Monoclinic Li6SbFe5O12 from first principles

The starting structure is Materials Project mp-765615.

VASP relaxed the atoms and the lattice in PBE+U, with PBE PAW potentials (Li_sv, O, Fe_pv, Sb), a 520 eV cutoff, Gaussian smearing of 0.05 eV, U = 5.3 eV on Fe d and 5×5×2 k-points along the computed cell's own vectors. r2SCAN was run once at that geometry, with no U, from the same starting spins. The spins are collinear and spin–orbit coupling is left out, so no moment has an orbital part. An atom's moment is the part within a sphere round it, so the atoms' moments needn't add up to the cell's. In a test, such moments on V to Ni lay typically 0.2 to 0.4 μB from measured ordered moments. In a test, a search of spin orders like the one below ended with antiparallel spins for three in four known antiferromagnets, and with parallel ones for seven in eight ferromagnets.

Computing times, on virtual CPUs of a shared Intel Xeon server
Method | k-points | Work | Runs | Total CPU time
PBE+U (VASP) | 5×5×2 | 1 cell of 24 atoms, relaxed | 10 | 13 h
r2SCAN (VASP) | 5×5×2 | 1 cell of 24 atoms, fixed geometry | 1 | 6.8 h
A total includes any relaxation, mostly from another method's geometry, and further runs for band edges, spin states, other properties or references, whose cells and meshes can differ.

The PBE+U formation energy is against the pure elements, each relaxed by the same method but with no U on Fe. It includes the fitted corrections of Wang et al. (2021) that the Materials Project uses: −0.687 eV for each O and −2.256 eV for each Fe. In a test on known compounds, such values lay typically 0.05 eV per atom from measured enthalpies, and over 0.18 in one case of ten. It doesn't show whether the crystal is stable against other compounds.

The crystal is monoclinic, C2 (No. 5), with a = 5.285 Å, b = 9.275 Å, c = 10.485 Å, β = 99.9°. These and the sites are of the conventional cell, and the computed one has 24 atoms.

Element | Site | Position | Spin moment in PBE+U (μB) | Spin moment in r2SCAN (μB)
Li | 4c | 0.2671, 0.1655, 0.2859 | 0.00 | 0.00
Li | 4c | 0.2382, 0.0010, 0.7123 | 0.00 | 0.00
Li | 4c | 0.2340, 0.3338, 0.7149 | 0.00 | 0.00
O | 4c | 0.1894, 0.8367, 0.1023 | 0.05 | 0.02
O | 4c | 0.3606, 0.1764, 0.6128 | 0.03 | 0.04
O | 4c | 0.1227, 0.0001, 0.3916 | 0.03 | 0.06
O | 4c | 0.2171, 0.5097, 0.1058 | 0.07 | 0.05
O | 4c | 0.1392, 0.3239, 0.3870 | 0.03 | 0.04
O | 4c | 0.2086, 0.1541, 0.1047 | 0.06 | 0.04
Fe | 2b | 0, 0.8309, 1/2 | 4.27 | 4.00
Fe | 2b | 0, 0.5006, 1/2 | 3.72 | 3.75
Fe | 2b | 0, 0.1684, 1/2 | −4.27 | −4.09
Fe | 2a | 0, 0.6656, 0 | 4.30 | 4.05
Fe | 2a | 0, 0.3318, 0 | −3.72 | −3.76
Sb | 2a | 0, 0.0001, 0 | 0.00 | 0.00

Property | Method and value
Net spin moment of the 24-atom cell | PBE+U gives 5.00 μB, r2SCAN gives 4.55 μB
Formation energy | PBE+U gives −1.960 eV/atom
Volume | PBE+U gives 10.55 Å³ per atom

In PBE+U the state given has antiparallel spins that don't cancel, and a gap at the computed k-points. Its spins started with sizes of 5 μB on Fe. The crystal was first relaxed from a start with parallel spins, and two other patterns of signs were then tried at that geometry. The lower lay 31 meV per atom of Fe below the first state, so it was relaxed in its turn and is the one given. The first had parallel spins, with a net moment of 23.00 μB for this cell. An order that wasn't tried may lie lower. The relaxation kept the symmetry of the atoms and their starting spins. Any distortions of under 0.02 Å were then averaged out. The crystal started in the space group C2/m and ended in C2. That change may belong to this one state at 0 K, and need not be seen in a sample.